Relaxed structures: Mg3Sb2

A uniaxial stress strained Mg3Sb2 along [0001]. Positive strain is tensile. The atoms and the rest of the lattice relaxed, so that the only stress is the imposed one.

Mg3Sb2 (P-3m1), relaxed in PBEsol+D3 (GPAW):
{"group": "P-3m1", "cell": {"a": 4.51, "c": 7.122}, "sites": [["Mg", "1a", 0, 0, 0], ["Mg", "2d", "1/3", "2/3", 0.3674], ["Sb", "2d", "1/3", "2/3", 0.7761]]}

Mg3Sb2 (P-3m1), relaxed in LDA (SIESTA):
{"group": "P-3m1", "cell": {"a": 4.531, "c": 7.129}, "sites": [["Mg", "1a", 0, 0, 0], ["Mg", "2d", "1/3", "2/3", 0.367], ["Sb", "2d", "1/3", "2/3", 0.7764]]}

Mg3Sb2 (P-3m1), +0.5% uniaxial strain along [0001], relaxed in r2SCAN (VASP):
{"group": "P-3m1", "cell": {"a": 4.563, "c": 7.281}, "sites": [["Mg", "1a", 0, 0, 0], ["Mg", "2d", "1/3", "2/3", 0.3671], ["Sb", "2d", "1/3", "2/3", 0.7713]]}

Mg3Sb2 (P-3m1), +0.5% uniaxial strain along [0001], relaxed in PBEsol (VASP):
{"group": "P-3m1", "cell": {"a": 4.551, "c": 7.218}, "sites": [["Mg", "1a", 0, 0, 0], ["Mg", "2d", "1/3", "2/3", 0.368], ["Sb", "2d", "1/3", "2/3", 0.7759]]}

Mg3Sb2 (P-3m1), +0.5% uniaxial strain along [0001], relaxed in PBEsol+D3 (GPAW):
{"group": "P-3m1", "cell": {"a": 4.506, "c": 7.156}, "sites": [["Mg", "1a", 0, 0, 0], ["Mg", "2d", "1/3", "2/3", 0.3678], ["Sb", "2d", "1/3", "2/3", 0.7758]]}

Mg3Sb2 (P-3m1), +0.5% uniaxial strain along [0001], relaxed in LDA (SIESTA):
{"group": "P-3m1", "cell": {"a": 4.527, "c": 7.163}, "sites": [["Mg", "1a", 0, 0, 0], ["Mg", "2d", "1/3", "2/3", 0.3675], ["Sb", "2d", "1/3", "2/3", 0.7761]]}

Mg3Sb2 (P-3m1), +1% uniaxial strain along [0001], relaxed in r2SCAN (VASP):
{"group": "P-3m1", "cell": {"a": 4.559, "c": 7.317}, "sites": [["Mg", "1a", 0, 0, 0], ["Mg", "2d", "1/3", "2/3", 0.3675], ["Sb", "2d", "1/3", "2/3", 0.771]]}

Mg3Sb2 (P-3m1), +1% uniaxial strain along [0001], relaxed in PBEsol (VASP):
{"group": "P-3m1", "cell": {"a": 4.546, "c": 7.254}, "sites": [["Mg", "1a", 0, 0, 0], ["Mg", "2d", "1/3", "2/3", 0.3684], ["Sb", "2d", "1/3", "2/3", 0.7756]]}

Mg3Sb2 (P-3m1), +1% uniaxial strain along [0001], relaxed in PBEsol+D3 (GPAW):
{"group": "P-3m1", "cell": {"a": 4.501, "c": 7.191}, "sites": [["Mg", "1a", 0, 0, 0], ["Mg", "2d", "1/3", "2/3", 0.3683], ["Sb", "2d", "1/3", "2/3", 0.7755]]}

Mg3Sb2 (P-3m1), +1% uniaxial strain along [0001], relaxed in LDA (SIESTA):
{"group": "P-3m1", "cell": {"a": 4.523, "c": 7.199}, "sites": [["Mg", "1a", 0, 0, 0], ["Mg", "2d", "1/3", "2/3", 0.368], ["Sb", "2d", "1/3", "2/3", 0.7757]]}

Mg3Sb2 (P-3m1), +1.5% uniaxial strain along [0001], relaxed in r2SCAN (VASP):
{"group": "P-3m1", "cell": {"a": 4.556, "c": 7.353}, "sites": [["Mg", "1a", 0, 0, 0], ["Mg", "2d", "1/3", "2/3", 0.3679], ["Sb", "2d", "1/3", "2/3", 0.7707]]}

Mg3Sb2 (P-3m1), +1.5% uniaxial strain along [0001], relaxed in PBEsol (VASP):
{"group": "P-3m1", "cell": {"a": 4.542, "c": 7.29}, "sites": [["Mg", "1a", 0, 0, 0], ["Mg", "2d", "1/3", "2/3", 0.3689], ["Sb", "2d", "1/3", "2/3", 0.7753]]}

Mg3Sb2 (P-3m1), +1.5% uniaxial strain along [0001], relaxed in PBEsol+D3 (GPAW):
{"group": "P-3m1", "cell": {"a": 4.497, "c": 7.227}, "sites": [["Mg", "1a", 0, 0, 0], ["Mg", "2d", "1/3", "2/3", 0.3687], ["Sb", "2d", "1/3", "2/3", 0.7752]]}

Mg3Sb2 (P-3m1), +1.5% uniaxial strain along [0001], relaxed in LDA (SIESTA):
{"group": "P-3m1", "cell": {"a": 4.519, "c": 7.235}, "sites": [["Mg", "1a", 0, 0, 0], ["Mg", "2d", "1/3", "2/3", 0.3684], ["Sb", "2d", "1/3", "2/3", 0.7754]]}

Mg3Sb2 (P-3m1), +1.5% uniaxial strain along [0001], other dimensions held, relaxed in r2SCAN (VASP):
{"group": "P-3m1", "cell": {"a": 4.567, "c": 7.353}, "sites": [["Mg", "1a", 0, 0, 0], ["Mg", "2d", "1/3", "2/3", 0.3676], ["Sb", "2d", "1/3", "2/3", 0.7705]]}

Mg3Sb2 (P-3m1), +1.5% uniaxial strain along [0001], other dimensions held, relaxed in PBEsol (VASP):
{"group": "P-3m1", "cell": {"a": 4.555, "c": 7.29}, "sites": [["Mg", "1a", 0, 0, 0], ["Mg", "2d", "1/3", "2/3", 0.3685], ["Sb", "2d", "1/3", "2/3", 0.7751]]}

Mg3Sb2 (P-3m1), +1.5% uniaxial strain along [0001], other dimensions held, relaxed in PBEsol+D3 (GPAW):
{"group": "P-3m1", "cell": {"a": 4.51, "c": 7.227}, "sites": [["Mg", "1a", 0, 0, 0], ["Mg", "2d", "1/3", "2/3", 0.3683], ["Sb", "2d", "1/3", "2/3", 0.7749]]}

Mg3Sb2 (P-3m1), +1.5% uniaxial strain along [0001], other dimensions held, relaxed in LDA (SIESTA):
{"group": "P-3m1", "cell": {"a": 4.531, "c": 7.235}, "sites": [["Mg", "1a", 0, 0, 0], ["Mg", "2d", "1/3", "2/3", 0.3681], ["Sb", "2d", "1/3", "2/3", 0.7752]]}
